Relaxed structures: TiSi2

A uniaxial stress strained TiSi2 along [001]. Positive strain is tensile. The atoms and the rest of the lattice relaxed, so that the only stress is the imposed one.

TiSi2 (Fddd), +1% uniaxial strain along [001], relaxed in PBE (VASP):
{"group": "Fddd", "origin": 2, "cell": {"a": 4.795, "b": 8.264, "c": 8.643}, "sites": [["Si", "16f", 0.125, 0.2878, 0.125], ["Ti", "8b", 0.125, 0.125, 0.625]]}

TiSi2 (Fddd), +2% uniaxial strain along [001], relaxed in PBE (VASP):
{"group": "Fddd", "origin": 2, "cell": {"a": 4.784, "b": 8.26, "c": 8.728}, "sites": [["Si", "16f", 0.125, 0.2874, 0.125], ["Ti", "8b", 0.125, 0.125, 0.625]]}

TiSi2 (Fddd), +3% uniaxial strain along [001], relaxed in PBE (VASP):
{"group": "Fddd", "origin": 2, "cell": {"a": 4.773, "b": 8.254, "c": 8.814}, "sites": [["Si", "16f", 0.125, 0.2869, 0.125], ["Ti", "8b", 0.125, 0.125, 0.625]]}

TiSi2 (Fddd), +3% uniaxial strain along [001], other dimensions held, relaxed in PBE (VASP):
{"group": "Fddd", "origin": 2, "cell": {"a": 4.806, "b": 8.267, "c": 8.814}, "sites": [["Si", "16f", 0.125, 0.287, 0.125], ["Ti", "8b", 0.125, 0.125, 0.625]]}
